Relaxed structures: YRuPdSi2

In YRuPdSi2, one Si atom in 10 was replaced by Zn, Ga or Pb. All runs used one cell of 25 atoms, in which the atoms and the lattice relaxed.

YRuPdSi2 (I-4m2), relaxed in PBEsol:
{"group": "I-4m2", "cell": {"a": 4.029, "c": 9.999}, "sites": [["Pd", "2d", 0, 0.5, 0.75], ["Ru", "2c", 0, 0.5, 0.25], ["Si", "4e", 0, 0, 0.3796], ["Y", "2a", 0, 0, 0]]}

YRuPdSi2 (I-4m2), relaxed in HSE06:
{"group": "I-4m2", "cell": {"a": 4.043, "c": 10.024}, "sites": [["Pd", "2d", 0, 0.5, 0.75], ["Ru", "2c", 0, 0.5, 0.25], ["Si", "4e", 0, 0, 0.3782], ["Y", "2a", 0, 0, 0]]}

Zn substituting for Si in YRuPdSi2 (I-4m2), 1 in 10, relaxed in r2SCAN:
25
Lattice="2.0406 -6.1045 -5.0157 -2.0406 6.1045 -5.0157 6.1206 2.0344 5.0157" pbc="T T T"
Ru 1.995 -0.004 -7.592
Pd 0 2.035 -7.534
Si 0.02 0.005 -6.242
Y 2.033 -2.031 -5.009
Y 2.037 2.028 -5.02
Y -2.033 6.1 -5.009
Si 4.084 -4.062 -3.795
Si 0.002 0.009 -3.792
Si -0.002 4.061 -3.792
Si 4.077 4.061 -3.795
Si 4.08 0 -3.726
Pd 2.043 4.05 -2.554
Ru 4.068 -2.039 -2.49
Pd 2.038 0.015 -2.486
Pd 6.122 -0.016 -2.486
Ru 0 2.035 -2.503
Ru 4.093 2.038 -2.49
Si 6.12 -2.065 -1.227
Si 2.02 -2.04 -1.226
Si 2.04 2.064 -1.227
Zn 2.04 6.104 -1.124
Y 4.08 0 0.003
Y 4.083 4.076 -0.004
Ru 6.166 0.003 2.439
Pd 4.077 2.054 2.461

Zn substituting for Si in YRuPdSi2 (I-4m2), 1 in 10, relaxed in PBEsol:
25
Lattice="2.0243 -6.0566 -5.0018 -2.0243 6.0566 -5.0018 6.0717 2.0185 5.0018" pbc="T T T"
Ru 1.986 -0.003 -7.57
Pd 0 2.019 -7.514
Si 0.023 0.005 -6.219
Y 2.017 -2.016 -4.995
Y 2.021 2.013 -5.005
Y -2.017 6.054 -4.995
Si 4.051 -4.029 -3.793
Si 0.003 0.01 -3.79
Si -0.003 4.028 -3.79
Si 4.045 4.028 -3.793
Si 4.048 0 -3.723
Ru 4.036 -2.024 -2.482
Pd 2.021 0.015 -2.479
Pd 6.075 -0.015 -2.479
Ru 0 2.019 -2.497
Ru 4.06 2.024 -2.482
Pd 2.026 4.025 -2.547
Si 6.072 -2.051 -1.219
Si 2.001 -2.024 -1.217
Si 2.024 2.05 -1.219
Zn 2.024 6.056 -1.103
Y 4.048 0 -0.001
Y 4.051 4.043 -0.003
Ru 6.109 0.002 2.434
Pd 4.045 2.032 2.455

Zn substituting for Si in YRuPdSi2 (I-4m2), 1 in 10, relaxed in HSE06:
25
Lattice="2.035 -6.0913 -5.0041 -2.035 6.0913 -5.0041 6.1042 2.0302 5.0041" pbc="T T T"
Y 0.01 0.001 -9.998
Ru 1.983 -0.005 -7.583
Pd 0 2.03 -7.519
Si 0.024 0.006 -6.235
Y 2.025 -2.031 -4.994
Y 2.027 2.026 -5.009
Si 4.073 -4.051 -3.778
Si 0.003 0.01 -3.775
Si -0.003 4.05 -3.775
Si 4.066 4.051 -3.778
Si 4.07 0 -3.699
Pd 2.038 4.033 -2.555
Ru 4.056 -2.034 -2.481
Pd 2.033 0.017 -2.478
Pd 6.106 -0.017 -2.478
Ru 0 2.03 -2.497
Ru 4.083 2.033 -2.481
Si 6.104 -2.062 -1.231
Si 2.011 -2.037 -1.231
Si 2.035 2.061 -1.231
Zn 2.035 6.091 -1.133
Y 4.07 0 0.007
Y 4.077 4.065 -0.005
Ru 6.156 0.005 2.425
Pd 4.066 2.058 2.45

Ga substituting for Si in YRuPdSi2 (I-4m2), 1 in 10, relaxed in r2SCAN:
25
Lattice="2.0383 -6.1005 -5.0292 -2.0383 6.1005 -5.0292 6.1145 2.0334 5.0292" pbc="T T T"
Ru 2.001 -0.002 -7.596
Pd 0 2.034 -7.551
Si 0.013 0.005 -6.255
Y 2.048 -6.095 -5.019
Y 2.029 -2.04 -5.019
Y 2.027 2.035 -5.027
Si 4.077 -4.061 -3.811
Si 0.003 0.006 -3.809
Si -0.004 4.061 -3.809
Si 4.075 4.061 -3.811
Si 4.076 0 -3.734
Pd 2.039 4.046 -2.555
Ru 4.07 -2.039 -2.499
Pd 2.034 0.01 -2.496
Pd 6.119 -0.01 -2.496
Ru 0 2.034 -2.513
Ru 4.083 2.039 -2.499
Si 6.116 -2.054 -1.225
Si 2.025 -2.039 -1.226
Si 2.037 2.054 -1.225
Ga 2.038 6.1 -1.168
Y 4.076 0 -0.003
Y 4.087 4.066 0.002
Ru 6.152 0.002 2.463
Pd 4.075 2.054 2.474

Ga substituting for Si in YRuPdSi2 (I-4m2), 1 in 10, relaxed in PBEsol:
25
Lattice="2.0229 -6.0542 -5.0131 -2.0229 6.0542 -5.0131 6.0681 2.0179 5.0131" pbc="T T T"
Ru 1.99 -0.002 -7.572
Pd 0 2.018 -7.527
Si 0.015 0.005 -6.228
Y 2.033 -6.048 -5.003
Y 2.013 -2.025 -5.003
Y 2.011 2.02 -5.011
Si 4.046 -4.029 -3.806
Si 0.005 0.006 -3.805
Si -0.005 4.03 -3.805
Si 4.045 4.029 -3.806
Si 4.045 0 -3.728
Ru 4.039 -2.024 -2.49
Pd 2.018 0.01 -2.487
Pd 6.073 -0.01 -2.487
Ru 0 2.018 -2.505
Ru 4.052 2.024 -2.49
Pd 2.023 4.019 -2.547
Si 2.008 -2.023 -1.215
Si 6.07 -2.04 -1.215
Si 2.021 2.04 -1.215
Ga 2.023 6.054 -1.152
Y 4.045 0 -0.005
Y 4.057 4.034 0.002
Ru 6.101 0.001 2.454
Pd 4.045 2.035 2.466

Ga substituting for Si in YRuPdSi2 (I-4m2), 1 in 10, relaxed in HSE06:
25
Lattice="2.0317 -6.0835 -5.0189 -2.0317 6.0835 -5.0189 6.0944 2.0277 5.0189" pbc="T T T"
Ru 1.992 -0.003 -7.584
Pd 0 2.028 -7.537
Si 0.015 0.006 -6.25
Y 2.042 -6.076 -5.008
Y 2.022 -2.036 -5.008
Y 2.019 2.03 -5.018
Si 4.063 -4.049 -3.795
Si 0.004 0.006 -3.793
Si -0.004 4.05 -3.793
Si 4.063 4.049 -3.795
Si 4.063 0 -3.715
Pd 2.033 4.032 -2.553
Ru 4.056 -2.032 -2.492
Pd 2.028 0.01 -2.49
Pd 6.098 -0.01 -2.49
Ru 0 2.028 -2.508
Ru 4.07 2.032 -2.492
Si 2.017 -2.034 -1.231
Si 6.097 -2.049 -1.23
Si 2.029 2.049 -1.23
Ga 2.031 6.083 -1.174
Y 4.063 0 -0.002
Y 4.075 4.053 0.001
Ru 6.134 0.003 2.454
Pd 4.061 2.051 2.466

Pb substituting for Si in YRuPdSi2 (I-4m2), 1 in 10, relaxed in r2SCAN:
25
Lattice="2.0508 -6.1263 -5.1109 -2.0508 6.1263 -5.1109 6.152 2.042 5.1109" pbc="T T T"
Ru 1.975 0.001 -7.812
Pd 0 2.042 -7.678
Si 0.034 0.018 -6.366
Y 2.104 -6.067 -5.067
Y 1.998 -2.102 -5.067
Y 1.983 2.088 -5.092
Si 4.084 -4.053 -3.902
Si 0.035 0.016 -3.903
Si -0.035 4.068 -3.903
Si 4.119 4.053 -3.902
Si 4.101 0 -3.581
Pd 2.048 4.025 -2.706
Ru 0 2.042 -2.565
Ru 4.096 -2.07 -2.496
Pd 2.022 0.013 -2.496
Pd 6.181 -0.013 -2.496
Ru 4.107 2.07 -2.496
Si 2.017 -2.06 -1.255
Si 6.168 -2.088 -1.251
Si 2.034 2.088 -1.251
Pb 2.051 6.126 -1.074
Y 4.101 0 -0.027
Y 4.169 4.038 0.018
Ru 6.228 -0.001 2.41
Pd 4.104 2.101 2.405

Pb substituting for Si in YRuPdSi2 (I-4m2), 1 in 10, relaxed in PBEsol:
25
Lattice="2.035 -6.0808 -5.0908 -2.035 6.0808 -5.0908 6.1048 2.0269 5.0908" pbc="T T T"
Ru 1.967 0.002 -7.781
Pd 0 2.027 -7.649
Si 0.039 0.018 -6.335
Y 1.967 2.072 -5.073
Y 2.087 -6.022 -5.048
Y 1.983 -2.086 -5.048
Si 4.052 -4.021 -3.894
Si 0.037 0.018 -3.894
Si -0.037 4.036 -3.894
Si 4.088 4.021 -3.894
Si 4.07 0 -3.572
Pd 2.031 4.001 -2.694
Ru 0 2.027 -2.556
Ru 4.063 -2.058 -2.486
Pd 2.004 0.013 -2.484
Pd 6.136 -0.013 -2.484
Ru 4.077 2.058 -2.486
Si 6.121 -2.077 -1.241
Si 1.996 -2.045 -1.244
Si 2.018 2.077 -1.241
Pb 2.035 6.081 -1.057
Y 4.07 0 -0.03
Y 4.138 4.008 0.018
Ru 6.173 -0.002 2.401
Pd 4.074 2.079 2.396

Pb substituting for Si in YRuPdSi2 (I-4m2), 1 in 10, relaxed in HSE06:
25
Lattice="2.0415 -6.1028 -5.1052 -2.0415 6.1028 -5.1052 6.1247 2.0343 5.1052" pbc="T T T"
Ru 1.97 0 -7.801
Pd 0 2.034 -7.67
Si 0.035 0.019 -6.369
Y 2.094 -6.043 -5.062
Y 1.989 -2.094 -5.062
Y 1.973 2.079 -5.086
Si 4.064 -4.037 -3.887
Si 0.037 0.017 -3.89
Si 4.103 4.037 -3.887
Si -0.037 4.051 -3.89
Si 4.083 0 -3.582
Pd 2.039 4.015 -2.701
Ru 0 2.034 -2.562
Ru 4.078 -2.059 -2.494
Pd 2.017 0.013 -2.494
Pd 6.149 -0.013 -2.494
Ru 4.088 2.059 -2.494
Si 2.006 -2.053 -1.263
Si 6.142 -2.081 -1.258
Si 2.025 2.081 -1.258
Pb 2.042 6.103 -1.075
Y 4.083 0 -0.026
Y 4.151 4.024 0.019
Ru 6.196 0.001 2.409
Pd 4.086 2.088 2.405
